Relaxed structures: TiVO4

Biaxial strain was applied to TiVO4 in the (110) plane. Positive strain is tensile. The atoms and the rest of the lattice relaxed, so that the only stress is the imposed one.

TiVO4 (I-4m2), -1% biaxial strain in the (110) plane, spin-polarized, relaxed in PBE (VASP):
{"group": "F222", "cell": {"a": 5.28, "b": 5.39, "c": 9.481}, "sites": [["O", "8g", 0, 0, 0.2128], ["O", "8h", 0.25, 0.25, 0.0447], ["Ti", "4a", 0, 0, 0], ["V", "4c", 0.25, 0.25, 0.25]]}

TiVO4 (I-4m2), -2% biaxial strain in the (110) plane, spin-polarized, relaxed in PBE (VASP):
{"group": "F222", "cell": {"a": 5.227, "b": 5.446, "c": 9.385}, "sites": [["O", "8g", 0, 0, 0.2143], ["O", "8h", 0.25, 0.25, 0.0433], ["Ti", "4a", 0, 0, 0], ["V", "4c", 0.25, 0.25, 0.25]]}

TiVO4 (I-4m2), -3% biaxial strain in the (110) plane, spin-polarized, relaxed in PBE (VASP):
{"group": "F222", "cell": {"a": 5.174, "b": 5.501, "c": 9.289}, "sites": [["O", "8g", 0, 0, 0.2158], ["O", "8h", 0.25, 0.25, 0.042], ["Ti", "4a", 0, 0, 0], ["V", "4c", 0.25, 0.25, 0.25]]}

TiVO4 (I-4m2), -3% biaxial strain in the (110) plane, other dimensions held, spin-polarized, relaxed in PBE (VASP):
{"group": "F222", "cell": {"a": 5.174, "b": 5.334, "c": 9.289}, "sites": [["O", "8g", 0, 0, 0.2164], ["O", "8h", 0.25, 0.25, 0.0421], ["Ti", "4a", 0, 0, 0], ["V", "4c", 0.25, 0.25, 0.25]]}
